Computed properties of Ti2PdAl8 (P4/mmm)

The starting structure is a calculated one from the Alexandria database (agm005885938).

How was it computed?
We optimised the atoms and lattice with plane-wave r2SCAN in our DFT code, keeping the symmetry. For comparison we relaxed it with PBEsol (our DFT code).

Computing times, on virtual CPUs of a shared AMD EPYC server
Method | k-points | One run
r2SCAN (our DFT code) | 8×8×3 | 29 s on 1 CPU
PBEsol (our DFT code) | 8×8×3 | 22 s on 1 CPU
SCAN (VASP) | 8×8×3 | not given
HSE06 (our DFT code) | 8×8×3 | 46 s on 4 CPUs
PBEsol+DMFT (w2dynamics) | 8×8×4 | not given
One run is the wall time to compute the 11-atom cell from scratch, at fixed geometry with those k-points, plus any analysis of its bands, orbitals and charges, which differs between methods. DMFT's k-points and times are for primitive cells, which can have fewer atoms, and one run covers its bands and all the iterations of its loop.

The resistivity is only the part that phonons cause in a perfect, ordered crystal, by the Boltzmann equation with harmonic phonons and no thermal expansion. In tests, half of 74 compounds measured 1.1 to 2 times r2SCAN's value, or 1.2 to 2.1 times PBEsol's, in part from their defects. A quarter measured more, carbides often several times as much, and a few about a third less than was computed. The mean over directions is the inverse of the mean conductivity, and is near a polycrystal's value.

Where are the atoms?
Tetragonal, P4/mmm (No. 123), with a = 4.074 Å, c = 10.588 Å
Al 2e (0, 1/2, 1/2), 2h (1/2, 1/2, 0.3143), 4i (0, 1/2, 0.1378)
Ti 2g (0, 0, 0.3204)
Pd 1a (0, 0, 0)

What is known of its stability?
At 0 K, r2SCAN finds no imaginary vibration in a supercell of 198 atoms.

What does the calculation predict?
Formation energy (eV/atom): r2SCAN gives −0.453, PBEsol gives −0.422
Volume per atom (Å³): r2SCAN gives 15.98, PBEsol gives 15.88
Resistivity from phonons at 300 K (mean over directions), in μΩ cm: r2SCAN gives 32.2, PBEsol gives 32.0
Bulk modulus (GPa): PBEsol gives 114

It has no band gap in r2SCAN. It has none in HSE06 either. The force field EAM disagrees on the bulk modulus, giving 70 GPa. Dynamical mean-field theory (PBEsol+DMFT in w2dynamics; U = 3.7 eV and J = 0.57 eV on Ti d) describes the paramagnet at 600 K. Such results depend on U and J. The paramagnet is a Fermi liquid. It has a mass enhancement of 1.1 and no large unscreened d moment.